Relaxed structures: Y4RuPt3

Films of Y4RuPt3 with (110) faces were cut to different thicknesses. Each has the bulk's composition, and bare surfaces. The in-plane lattice was held at the bulk's, and all atoms relaxed.

Y4RuPt3 (P4/mmm), relaxed in PBEsol:
{"group": "P4/mmm", "cell": {"a": 3.421, "c": 13.751}, "sites": [["Pt", "1d", 0.5, 0.5, 0.5], ["Pt", "2h", 0.5, 0.5, 0.2477], ["Ru", "1c", 0.5, 0.5, 0], ["Y", "2g", 0, 0, 0.1198], ["Y", "2g", 0, 0, 0.3737]]}

The (110) surface of Y4RuPt3 (P4/mmm), 4.8 Å film, relaxed in r2SCAN:
16
Lattice="13.8694 0 0 0 4.8865 0 0 0 15.4189" pbc="T T F"
Y 1.863 2.443 6.331
Y 12.006 2.443 6.331
Y 5.233 2.443 6.422
Y 8.636 2.443 6.422
Pt 3.533 0 6.775
Pt 6.935 0 6.757
Pt 10.336 0 6.775
Ru 0 0 7.297
Ru 0 2.443 8.121
Pt 3.533 2.443 8.644
Pt 10.336 2.443 8.644
Pt 6.935 2.443 8.662
Y 5.233 0 8.997
Y 8.636 0 8.997
Y 1.863 0 9.088
Y 12.006 0 9.088

The (110) surface of Y4RuPt3 (P4/mmm), 4.8 Å film, relaxed in PBEsol:
16
Lattice="13.7504 0 0 0 4.8374 0 0 0 15.4189" pbc="T T F"
Y 1.831 2.419 6.336
Y 11.92 2.419 6.336
Y 5.18 2.419 6.424
Y 8.57 2.419 6.424
Pt 3.488 0 6.794
Pt 6.875 0 6.778
Pt 10.263 0 6.794
Ru 0 0 7.268
Ru 0 2.419 8.151
Pt 3.488 2.419 8.625
Pt 6.875 2.419 8.641
Pt 10.263 2.419 8.625
Y 5.18 0 8.995
Y 8.57 0 8.995
Y 1.831 0 9.083
Y 11.92 0 9.083

The (110) surface of Y4RuPt3 (P4/mmm), 7.3 Å film, relaxed in r2SCAN:
24
Lattice="13.8694 0 0 0 4.8865 0 0 0 17.8378" pbc="T T F"
Y 1.67 2.443 6.468
Y 5.188 2.443 6.464
Y 8.681 2.443 6.464
Y 12.199 2.443 6.468
Pt 3.424 0 6.637
Pt 10.445 0 6.637
Ru 0 0 6.704
Pt 6.935 0 6.68
Y 1.663 0 8.919
Y 5.166 0 8.919
Y 8.704 0 8.919
Y 12.206 0 8.919
Ru 0 2.443 8.919
Pt 3.463 2.443 8.919
Pt 6.935 2.443 8.919
Pt 10.407 2.443 8.919
Ru 0 0 11.134
Pt 3.424 0 11.201
Pt 6.935 0 11.158
Pt 10.445 0 11.201
Y 1.67 2.443 11.369
Y 5.188 2.443 11.374
Y 8.681 2.443 11.374
Y 12.199 2.443 11.369

The (110) surface of Y4RuPt3 (P4/mmm), 7.3 Å film, relaxed in PBEsol:
24
Lattice="13.7504 0 0 0 4.8374 0 0 0 17.8378" pbc="T T F"
Y 1.654 2.419 6.487
Y 5.141 2.419 6.481
Y 8.61 2.419 6.481
Y 12.096 2.419 6.487
Ru 0 0 6.739
Pt 3.395 0 6.66
Pt 6.875 0 6.703
Pt 10.355 0 6.66
Y 1.65 0 8.919
Y 5.119 0 8.919
Y 8.632 0 8.919
Y 12.1 0 8.919
Ru 0 2.419 8.919
Pt 3.428 2.419 8.919
Pt 6.875 2.419 8.919
Pt 10.322 2.419 8.919
Ru 0 0 11.098
Pt 6.875 0 11.135
Pt 3.395 0 11.177
Pt 10.355 0 11.177
Y 1.654 2.419 11.35
Y 5.141 2.419 11.357
Y 8.61 2.419 11.357
Y 12.096 2.419 11.35

The (110) surface of Y4RuPt3 (P4/mmm), 9.7 Å film, relaxed in r2SCAN:
32
Lattice="13.8694 0 0 0 4.8865 0 0 0 20.2566" pbc="T T F"
Y 5.177 2.443 6.417
Y 8.693 2.443 6.417
Y 1.667 2.443 6.463
Y 12.202 2.443 6.463
Pt 3.434 0 6.676
Pt 6.935 0 6.718
Pt 10.435 0 6.676
Ru 0 0 6.759
Pt 3.464 2.443 8.791
Pt 6.935 2.443 8.793
Pt 10.405 2.443 8.791
Y 1.663 0 8.938
Y 5.169 0 8.928
Y 8.7 0 8.928
Y 12.206 0 8.938
Ru 0 2.443 8.857
Y 1.663 2.443 11.318
Y 5.169 2.443 11.328
Y 8.7 2.443 11.328
Y 12.206 2.443 11.318
Ru 0 0 11.399
Pt 3.464 0 11.465
Pt 6.935 0 11.463
Pt 10.405 0 11.465
Ru 0 2.443 13.497
Pt 6.935 2.443 13.539
Pt 3.434 2.443 13.581
Pt 10.435 2.443 13.581
Y 1.667 0 13.794
Y 5.177 0 13.839
Y 8.693 0 13.839
Y 12.202 0 13.794

The (110) surface of Y4RuPt3 (P4/mmm), 9.7 Å film, relaxed in PBEsol:
32
Lattice="13.7504 0 0 0 4.8374 0 0 0 20.2566" pbc="T T F"
Y 5.13 2.419 6.439
Y 8.62 2.419 6.439
Y 1.65 2.419 6.494
Y 12.1 2.419 6.494
Pt 3.406 0 6.717
Pt 10.345 0 6.717
Ru 0 0 6.814
Pt 6.875 0 6.754
Pt 3.436 2.419 8.793
Pt 6.875 2.419 8.792
Pt 10.314 2.419 8.793
Y 5.125 0 8.947
Y 8.625 0 8.947
Ru 0 2.419 8.854
Y 1.651 0 8.96
Y 12.1 0 8.96
Y 1.651 2.419 11.297
Y 5.125 2.419 11.31
Y 8.625 2.419 11.31
Y 12.1 2.419 11.297
Ru 0 0 11.402
Pt 3.436 0 11.464
Pt 6.875 0 11.465
Pt 10.314 0 11.464
Ru 0 2.419 13.443
Pt 3.406 2.419 13.539
Pt 6.875 2.419 13.503
Pt 10.345 2.419 13.539
Y 1.65 0 13.763
Y 5.13 0 13.818
Y 8.62 0 13.818
Y 12.1 0 13.763

The (110) surface of Y4RuPt3 (P4/mmm), 12.1 Å film, relaxed in r2SCAN:
40
Lattice="13.8694 0 0 0 4.8865 0 0 0 22.6755" pbc="T T F"
Y 5.169 2.443 6.404
Y 8.701 2.443 6.404
Y 1.67 2.443 6.472
Y 12.199 2.443 6.472
Pt 3.428 0 6.645
Pt 10.441 0 6.645
Ru 0 0 6.741
Pt 6.935 0 6.67
Pt 3.461 2.443 8.832
Pt 6.935 2.443 8.772
Pt 10.408 2.443 8.832
Y 1.667 0 8.925
Y 5.171 0 8.89
Y 8.698 0 8.89
Y 12.203 0 8.925
Ru 0 2.443 8.905
Ru 0 0 11.338
Pt 3.467 0 11.338
Pt 6.935 0 11.338
Pt 10.402 0 11.338
Y 1.668 2.443 11.338
Y 5.181 2.443 11.338
Y 8.689 2.443 11.338
Y 12.201 2.443 11.338
Y 1.667 0 13.75
Y 5.171 0 13.785
Y 8.698 0 13.785
Y 12.203 0 13.75
Ru 0 2.443 13.771
Pt 3.461 2.443 13.844
Pt 10.408 2.443 13.844
Pt 6.935 2.443 13.903
Ru 0 0 15.934
Pt 3.428 0 16.03
Pt 6.935 0 16.005
Pt 10.441 0 16.03
Y 1.67 2.443 16.203
Y 12.199 2.443 16.203
Y 5.169 2.443 16.271
Y 8.701 2.443 16.271

The (110) surface of Y4RuPt3 (P4/mmm), 12.1 Å film, relaxed in PBEsol:
40
Lattice="13.7504 0 0 0 4.8374 0 0 0 22.6755" pbc="T T F"
Y 5.123 2.419 6.436
Y 8.628 2.419 6.436
Y 1.653 2.419 6.518
Y 12.098 2.419 6.518
Pt 3.399 0 6.697
Pt 6.875 0 6.713
Pt 10.351 0 6.697
Ru 0 0 6.808
Pt 3.434 2.419 8.849
Pt 6.875 2.419 8.784
Pt 10.316 2.419 8.849
Y 5.129 0 8.915
Y 8.622 0 8.915
Ru 0 2.419 8.924
Y 1.654 0 8.956
Y 12.096 0 8.956
Ru 0 0 11.338
Pt 3.44 0 11.338
Pt 6.875 0 11.338
Pt 10.31 0 11.338
Y 1.654 2.419 11.338
Y 5.139 2.419 11.338
Y 8.612 2.419 11.338
Y 12.097 2.419 11.338
Y 1.654 0 13.719
Y 12.096 0 13.719
Y 5.129 0 13.76
Y 8.622 0 13.76
Ru 0 2.419 13.751
Pt 3.434 2.419 13.827
Pt 10.316 2.419 13.827
Pt 6.875 2.419 13.891
Ru 0 0 15.868
Pt 3.399 0 15.978
Pt 6.875 0 15.962
Pt 10.351 0 15.978
Y 1.653 2.419 16.157
Y 5.123 2.419 16.24
Y 8.628 2.419 16.24
Y 12.098 2.419 16.157
